Relaxed structures: Y5Hf3N8

One point defect at a time was put into Y5Hf3N8: N vacancy (next to 3 Hf and 3 Y); Y vacancy (site 1 of 3); Hf interstitial. The perfect cell has 32 atoms. Its lattice was held, and the atoms relaxed.

Y5Hf3N8 (R-3m), relaxed in r2SCAN (VASP):
{"group": "R-3m", "cell": {"a": 6.668, "c": 16.483}, "sites": [["Hf", "9e", 0, 0.5, 0], ["N", "6c", 0, 0, 0.2582], ["N", "18h", 0.0127, 0.5064, 0.2564], ["Y", "3a", 0, 0, 0], ["Y", "3b", 0, 0, 0.5], ["Y", "9d", 0, 0.5, 0.5]]}

Y5Hf3N8 (R-3m), relaxed in PBEsol (VASP):
{"group": "R-3m", "cell": {"a": 6.622, "c": 16.365}, "sites": [["Hf", "9e", 0, 0.5, 0], ["N", "6c", 0, 0, 0.2579], ["N", "18h", 0.0122, 0.5061, 0.2561], ["Y", "3a", 0, 0, 0], ["Y", "3b", 0, 0, 0.5], ["Y", "9d", 0, 0.5, 0.5]]}

A neutral N vacancy (next to 3 Hf and 3 Y) in Y5Hf3N8 (R-3m), 32-atom cell, relaxed in r2SCAN (VASP):
{"group": "R3m", "cell": {"a": 6.668, "c": 32.967}, "sites": [["Hf", "9b", 0.0121, 0.5061, 0.501], ["Hf", "9b", 0.1671, 0.3342, 0.3334], ["N", "3a", 0, 0, 0.371], ["N", "3a", 0, 0, 0.629], ["N", "3a", 0, 0, 0.8709], ["N", "9b", 0.0131, 0.5065, 0.8719], ["N", "9b", 0.014, 0.507, 0.3713], ["N", "9b", 0.173, 0.3461, 0.9615], ["N", "9b", 0.1733, 0.3466, 0.4617], ["Y", "3a", 0, 0, 0.0003], ["Y", "3a", 0, 0, 0.2494], ["Y", "3a", 0, 0, 0.4995], ["Y", "3a", 0, 0, 0.7504], ["Y", "9b", 0.0013, 0.5007, 0.25], ["Y", "9b", 0.1694, 0.3389, 0.0828]]}

A neutral N vacancy (next to 3 Hf and 3 Y) in Y5Hf3N8 (R-3m), 32-atom cell, relaxed in PBEsol (VASP):
{"group": "R3m", "cell": {"a": 6.622, "c": 32.729}, "sites": [["Hf", "9b", 0.0118, 0.5059, 0.501], ["Hf", "9b", 0.1671, 0.3343, 0.3333], ["N", "3a", 0, 0, 0.3714], ["N", "3a", 0, 0, 0.6289], ["N", "3a", 0, 0, 0.871], ["N", "9b", 0.0127, 0.5063, 0.3716], ["N", "9b", 0.0131, 0.5066, 0.8719], ["N", "9b", 0.1728, 0.3457, 0.9614], ["N", "9b", 0.173, 0.346, 0.4615], ["Y", "3a", 0, 0, 0.0002], ["Y", "3a", 0, 0, 0.2495], ["Y", "3a", 0, 0, 0.4995], ["Y", "3a", 0, 0, 0.7503], ["Y", "9b", 0.0015, 0.5007, 0.2501], ["Y", "9b", 0.1696, 0.3392, 0.0825]]}

A neutral Y vacancy (site 1 of 3) in Y5Hf3N8 (R-3m), 32-atom cell, relaxed in r2SCAN (VASP):
{"group": "R-3m", "cell": {"a": 6.668, "c": 32.967}, "sites": [["Hf", "9d", 0, 0.5, 0.5], ["Hf", "9e", 0, 0.5, 0], ["N", "6c", 0, 0, 0.1283], ["N", "6c", 0, 0, 0.3706], ["N", "18h", 0.0133, 0.5067, 0.8711], ["N", "18h", 0.0229, 0.5115, 0.373], ["Y", "3b", 0, 0, 0.5], ["Y", "6c", 0, 0, 0.2502], ["Y", "18h", 0.0082, 0.5041, 0.7462]]}

A neutral Y vacancy (site 1 of 3) in Y5Hf3N8 (R-3m), 32-atom cell, relaxed in PBEsol (VASP):
{"group": "R-3m", "cell": {"a": 6.622, "c": 32.729}, "sites": [["Hf", "9d", 0, 0.5, 0.5], ["Hf", "9e", 0, 0.5, 0], ["N", "6c", 0, 0, 0.1282], ["N", "6c", 0, 0, 0.3707], ["N", "18h", 0.0126, 0.5063, 0.8714], ["N", "18h", 0.0219, 0.511, 0.373], ["Y", "3b", 0, 0, 0.5], ["Y", "6c", 0, 0, 0.2503], ["Y", "18h", 0.0076, 0.5038, 0.7465]]}

A neutral Hf interstitial in Y5Hf3N8 (R-3m), 32-atom cell, relaxed in r2SCAN (VASP):
{"group": "R3m", "cell": {"a": 6.668, "c": 32.967}, "sites": [["Hf", "3a", 0, 0, 0.0184], ["Hf", "9b", 0.0016, 0.5008, 0.0024], ["Hf", "9b", 0.1667, 0.3334, 0.8344], ["N", "3a", 0, 0, 0.1317], ["N", "3a", 0, 0, 0.3742], ["N", "3a", 0, 0, 0.6329], ["N", "3a", 0, 0, 0.8694], ["N", "9b", 0.0113, 0.5056, 0.3739], ["N", "9b", 0.0227, 0.5113, 0.8707], ["N", "9b", 0.1733, 0.3466, 0.4623], ["N", "9b", 0.1765, 0.3529, 0.968], ["Y", "3a", 0, 0, 0.2513], ["Y", "3a", 0, 0, 0.4988], ["Y", "3a", 0, 0, 0.7517], ["Y", "3a", 0, 0, 0.9424], ["Y", "9b", 0.0005, 0.5002, 0.7534], ["Y", "9b", 0.0517, 0.5259, 0.2446]]}

A neutral Hf interstitial in Y5Hf3N8 (R-3m), 32-atom cell, relaxed in PBEsol (VASP):
{"group": "R3m", "cell": {"a": 6.622, "c": 32.729}, "sites": [["Hf", "3a", 0, 0, 0.0179], ["Hf", "9b", 0.0015, 0.5007, 0.0026], ["Hf", "9b", 0.1667, 0.3334, 0.8342], ["N", "3a", 0, 0, 0.1313], ["N", "3a", 0, 0, 0.3741], ["N", "3a", 0, 0, 0.6325], ["N", "3a", 0, 0, 0.8703], ["N", "9b", 0.0097, 0.5048, 0.3744], ["N", "9b", 0.0214, 0.5107, 0.8709], ["N", "9b", 0.1734, 0.3468, 0.4623], ["N", "9b", 0.1759, 0.3517, 0.9676], ["Y", "3a", 0, 0, 0.2514], ["Y", "3a", 0, 0, 0.4987], ["Y", "3a", 0, 0, 0.7517], ["Y", "3a", 0, 0, 0.9421], ["Y", "9b", 0.0513, 0.5256, 0.2446], ["Y", "9b", 0.1673, 0.3346, 0.0867]]}
